Relaxed structures: Sr2AgZn4Ga3

In Sr2AgZn4Ga3, one Ga atom in 9 (5-fold site) was replaced by Hg or Pb. All runs used one cell of 30 atoms, in which the atoms and the lattice relaxed.

Sr2AgZn4Ga3 (C222), relaxed in PBEsol:
{"group": "C222", "cell": {"a": 6.176, "b": 6.179, "c": 10.479}, "sites": [["Ag", "2a", 0, 0, 0], ["Ga", "2b", 0, 0.5, 0], ["Ga", "4k", 0.25, 0.25, 0.3703], ["Sr", "4k", 0.25, 0.25, 0.7472], ["Zn", "2c", 0, 0.5, 0.5], ["Zn", "2d", 0, 0, 0.5], ["Zn", "4k", 0.25, 0.25, 0.1315]]}

Hg substituting for Ga (5-fold site) in Sr2AgZn4Ga3 (C222), 1 in 9, relaxed in PBEsol:
30
Lattice="4.3952 4.3938 0 -8.8111 4.4145 0 0 0 10.4565" pbc="T T T"
Ag -0.061 0.048 0.015
Ga -2.16 2.149 0.017
Ga 2.153 2.252 0.017
Ag -4.409 4.408 0.004
Ag 0.054 4.353 0.015
Ga -2.211 6.605 0.013
Zn -6.645 4.439 1.329
Zn -2.173 4.376 1.329
Zn 2.194 4.397 1.461
Sr -4.427 2.23 2.564
Sr -4.391 6.585 2.564
Sr -0.003 2.2 2.755
Ga -6.597 4.395 3.842
Ga -2.221 4.42 3.842
Ga 2.194 4.397 3.955
Zn -2.42 2.256 5.174
Zn -4.409 4.408 5.226
Zn -0.06 4.618 5.169
Zn -6.398 6.559 5.174
Zn -2.211 6.605 5.231
Zn -4.362 8.591 5.169
Hg -0.003 2.2 6.397
Ga -4.467 2.27 6.677
Ga -4.35 6.545 6.677
Sr 2.194 4.397 7.753
Sr -6.614 4.417 7.864
Sr -2.204 4.398 7.864
Zn -0.003 2.2 9.067
Zn -4.426 6.638 9.157
Zn 0.003 6.571 9.157

Hg substituting for Ga (5-fold site) in Sr2AgZn4Ga3 (C222), 1 in 9, relaxed in r2SCAN:
30
Lattice="4.4405 4.4387 0 -8.8977 4.4555 0 0 0 10.5166" pbc="T T T"
Ag -0.052 0.03 0.017
Ga -2.195 2.182 0.016
Ga 2.19 2.263 0.016
Ag -4.452 4.45 0.001
Ag 0.046 4.414 0.017
Ga -2.231 6.669 0.013
Zn -2.2 4.423 1.331
Zn -6.703 4.477 1.331
Zn 2.217 4.441 1.439
Sr -4.474 2.254 2.585
Sr -4.429 6.646 2.585
Sr -0.003 2.222 2.77
Ga -6.668 4.444 3.874
Ga -2.235 4.456 3.874
Ga 2.217 4.441 3.964
Zn -2.438 2.268 5.199
Zn -0.051 4.658 5.193
Zn -6.465 6.632 5.199
Zn -4.412 8.68 5.193
Zn -4.452 4.45 5.258
Zn -2.231 6.669 5.263
Hg -0.003 2.222 6.456
Ga -4.499 2.28 6.705
Ga -4.404 6.62 6.705
Sr 2.217 4.441 7.807
Sr -2.228 4.443 7.898
Sr -6.676 4.456 7.898
Zn -0.003 2.222 9.171
Zn -0.005 6.644 9.21
Zn -4.458 6.694 9.21

Hg substituting for Ga (5-fold site) in Sr2AgZn4Ga3 (C222), 1 in 9, relaxed in HSE06:
30
Lattice="4.4812 4.477 0 -9.0179 4.5324 0 0 0 10.6249" pbc="T T T"
Ag -0.08 0.052 0.017
Ga -2.208 2.19 0.018
Ga 2.19 2.305 0.018
Ag 0.062 4.443 0.017
Ag -4.518 4.514 0.001
Ga -2.278 6.752 0.012
Zn -2.227 4.471 1.32
Zn -6.81 4.556 1.32
Zn 2.231 4.486 1.497
Sr -4.535 2.295 2.602
Sr -4.501 6.733 2.602
Sr -0.009 2.248 2.815
Ga -6.755 4.507 3.884
Ga -2.282 4.521 3.884
Ga 2.231 4.486 4.043
Zn -0.091 4.712 5.248
Zn -4.464 8.793 5.248
Zn -2.475 2.327 5.256
Zn -4.518 4.514 5.307
Zn -6.562 6.701 5.256
Zn -2.278 6.752 5.314
Hg -0.009 2.248 6.512
Ga -4.559 2.317 6.791
Ga -4.478 6.71 6.791
Sr 2.231 4.486 7.864
Sr -6.761 4.519 7.992
Sr -2.276 4.509 7.992
Zn -0.009 2.248 9.231
Zn -0.015 6.707 9.323
Zn -4.54 6.797 9.323

Hg substituting for Ga (5-fold site) in Sr2AgZn4Ga3 (C222), 1 in 9, relaxed in HSE12:
30
Lattice="4.4772 4.4731 0 -9.0199 4.5386 0 0 0 10.6139" pbc="T T T"
Ag -0.087 0.061 0.018
Ga -2.201 2.187 0.017
Ga 2.179 2.308 0.017
Ag 0.065 4.434 0.018
Ag -4.521 4.517 0
Ga -2.282 6.753 0.015
Zn -2.226 4.469 1.312
Zn -6.815 4.564 1.312
Zn 2.228 4.484 1.504
Sr -4.538 2.299 2.598
Sr -4.504 6.735 2.598
Sr -0.011 2.247 2.823
Ga -6.756 4.511 3.874
Ga -2.285 4.523 3.874
Ga 2.228 4.484 4.05
Zn -2.483 2.335 5.249
Zn -0.101 4.718 5.242
Zn -6.559 6.699 5.249
Zn -4.463 8.789 5.242
Zn -4.521 4.517 5.303
Zn -2.282 6.753 5.309
Hg -0.011 2.247 6.494
Ga -4.559 2.32 6.791
Ga -4.483 6.714 6.791
Sr 2.228 4.484 7.846
Sr -6.76 4.522 7.984
Sr -2.282 4.511 7.984
Zn -0.011 2.247 9.211
Zn -0.02 6.702 9.322
Zn -4.545 6.805 9.322

Pb substituting for Ga (5-fold site) in Sr2AgZn4Ga3 (C222), 1 in 9, relaxed in PBEsol:
30
Lattice="4.385 4.3892 0 -8.7883 4.4075 0 0 0 10.5955" pbc="T T T"
Ga -2.264 2.233 0.018
Ag -4.397 4.401 0.015
Ag -0.04 4.469 0.023
Ga -6.53 6.57 0.018
Ga -2.205 6.596 0.008
Ag -4.369 8.723 0.023
Zn 2.189 4.392 1.341
Zn -6.577 4.399 1.417
Zn -2.218 4.403 1.417
Sr -4.409 2.219 2.634
Sr -4.386 6.584 2.634
Sr -0.003 2.198 2.67
Ga 2.189 4.392 3.844
Ga -6.592 4.403 3.924
Ga -2.202 4.4 3.924
Zn -2.407 2.181 5.206
Zn 0.014 4.607 5.211
Zn -6.388 6.622 5.206
Zn -4.423 8.585 5.211
Zn -4.397 4.401 5.301
Zn -2.205 6.596 5.302
Pb -0.003 2.198 6.63
Ga -4.448 2.259 6.732
Ga -4.346 6.544 6.732
Sr -6.581 4.389 7.946
Sr -2.214 4.414 7.946
Sr 2.189 4.392 7.994
Zn -4.413 2.236 9.204
Zn -4.381 6.567 9.204
Zn -0.003 2.198 9.415

Pb substituting for Ga (5-fold site) in Sr2AgZn4Ga3 (C222), 1 in 9, relaxed in r2SCAN:
30
Lattice="4.4316 4.4374 0 -8.8984 4.4725 0 0 0 10.6185" pbc="T T T"
Ga -2.291 2.255 0.02
Ag -4.455 4.461 0.011
Ag -0.037 4.527 0.025
Ga -6.619 6.666 0.02
Ga -2.239 6.68 0.001
Ag -4.442 8.833 0.025
Zn 2.21 4.443 1.341
Zn -6.663 4.462 1.395
Zn -2.247 4.459 1.395
Sr -4.465 2.254 2.641
Sr -4.445 6.668 2.641
Sr -0.006 2.225 2.684
Ga 2.21 4.443 3.865
Ga -6.676 4.465 3.93
Ga -2.234 4.457 3.93
Zn -2.436 2.214 5.22
Zn 0.005 4.663 5.223
Zn -6.474 6.707 5.22
Zn -4.483 8.696 5.223
Zn -4.455 4.461 5.311
Zn -2.239 6.68 5.314
Pb -0.006 2.225 6.655
Ga -4.503 2.292 6.739
Ga -4.407 6.63 6.739
Sr -6.666 4.45 7.957
Sr 2.21 4.443 8
Sr -2.244 4.472 7.957
Zn -4.465 2.268 9.236
Zn -4.445 6.654 9.236
Zn -0.006 2.225 9.468

Pb substituting for Ga (5-fold site) in Sr2AgZn4Ga3 (C222), 1 in 9, relaxed in HSE06:
30
Lattice="4.4734 4.4801 0 -8.9939 4.5272 0 0 0 10.7419" pbc="T T T"
Ga -2.345 2.301 0.019
Ag -4.505 4.511 0.011
Ag -0.061 4.601 0.023
Ga -6.664 6.722 0.019
Ga -2.268 6.752 0.002
Ag -4.476 8.902 0.023
Zn 2.229 4.488 1.326
Zn -6.725 4.509 1.424
Zn -2.284 4.514 1.424
Sr -0.008 2.248 2.692
Sr -4.511 2.278 2.691
Sr -4.499 6.745 2.691
Ga 2.229 4.488 3.881
Ga -6.752 4.519 3.975
Ga -2.258 4.504 3.975
Zn -2.418 2.228 5.285
Zn 0.014 4.668 5.29
Zn -6.591 6.795 5.285
Zn -4.55 8.835 5.29
Zn -4.505 4.511 5.369
Zn -2.268 6.752 5.37
Pb -0.008 2.248 6.789
Ga -4.542 2.309 6.802
Ga -4.468 6.714 6.802
Sr -6.736 4.499 8.035
Sr -2.273 4.524 8.035
Sr 2.229 4.488 8.113
Zn -4.523 2.309 9.321
Zn -4.486 6.714 9.321
Zn -0.008 2.248 9.619

Pb substituting for Ga (5-fold site) in Sr2AgZn4Ga3 (C222), 1 in 9, relaxed in HSE12:
30
Lattice="4.4711 4.4784 0 -9.0007 4.5369 0 0 0 10.7146" pbc="T T T"
Ga -2.35 2.307 0.018
Ag -4.51 4.517 0.011
Ag -0.067 4.606 0.023
Ga -6.67 6.728 0.018
Ga -2.275 6.757 0.002
Ag -4.482 8.907 0.023
Zn 2.226 4.488 1.314
Zn -6.73 4.516 1.417
Zn -2.29 4.519 1.417
Sr -0.01 2.249 2.685
Sr -4.514 2.282 2.689
Sr -4.507 6.753 2.689
Ga 2.226 4.488 3.866
Ga -6.758 4.527 3.966
Ga -2.262 4.508 3.966
Zn -2.413 2.228 5.272
Zn 0.013 4.663 5.278
Zn -6.607 6.807 5.272
Zn -4.562 8.851 5.278
Zn -4.51 4.517 5.355
Zn -2.275 6.757 5.355
Pb -0.01 2.249 6.783
Ga -4.544 2.312 6.782
Ga -4.476 6.723 6.782
Sr -6.742 4.506 8.008
Sr -2.278 4.528 8.008
Sr 2.226 4.488 8.092
Zn -4.528 2.314 9.299
Zn -4.493 6.721 9.299
Zn -0.01 2.249 9.607
